Relaxed structures: Al3PAs2

A uniaxial stress strained Al3PAs2 along [010]. Positive strain is tensile. Indices refer to the conventional cell of the ordered crystal (Imm2). On the cubic axes of the simpler crystal in which P and As aren't told apart, [010] is of the type <110>. The atoms and the rest of the lattice relaxed, so that the only stress is the imposed one.

Al3PAs2 (Imm2), -0.5% uniaxial strain along [010], relaxed in PBEsol (VASP):
{"group": "Imm2", "cell": {"a": 3.968, "b": 11.839, "c": 5.622}, "sites": [["Al", "2b", 0, 0.5, 0.0115], ["Al", "4d", 0, 0.1623, 0.9949], ["As", "4d", 0, 0.3341, 0.7502], ["P", "2a", 0, 0, 0.7484]]}

Al3PAs2 (Imm2), -1.5% uniaxial strain along [010], relaxed in PBEsol (VASP):
{"group": "Imm2", "cell": {"a": 3.969, "b": 11.72, "c": 5.649}, "sites": [["Al", "2b", 0, 0.5, 0.9878], ["Al", "4d", 0, 0.1623, 0.0043], ["As", "4d", 0, 0.3341, 0.2506], ["P", "2a", 0, 0, 0.2524]]}

Al3PAs2 (Imm2), -1.5% uniaxial strain along [010], other dimensions held, relaxed in PBEsol (VASP):
{"group": "Imm2", "cell": {"a": 3.97, "b": 11.72, "c": 5.604}, "sites": [["Al", "2b", 0, 0.5, 0.0124], ["Al", "4d", 0, 0.1623, 0.9957], ["As", "4d", 0, 0.3341, 0.7494], ["P", "2a", 0, 0, 0.7474]]}
